Relaxed structures: SnSiO4

In SnSiO4, one Sn atom in 4 was replaced by In or Bi. All runs used one cell of 24 atoms, in which the atoms and the lattice relaxed.

Bi substituting for Sn in SnSiO4 (Cmmm), 1 in 4, spin-polarized, relaxed in r2SCAN (VASP):
{"group": "Immm", "cell": {"a": 6.323, "b": 6.505, "c": 11.961}, "sites": [["Bi", "2a", 0, 0, 0], ["O", "4g", 0, 0.3332, 0], ["O", "4h", 0, 0.3237, 0.5], ["O", "8l", 0, 0.3213, 0.2453], ["O", "8m", 0.218, 0, 0.3758], ["O", "8m", 0.2298, 0, 0.1338], ["Si", "4j", 0, 0.5, 0.127], ["Si", "4j", 0, 0.5, 0.3729], ["Sn", "2c", 0, 0, 0.5], ["Sn", "4i", 0, 0, 0.2521]]}
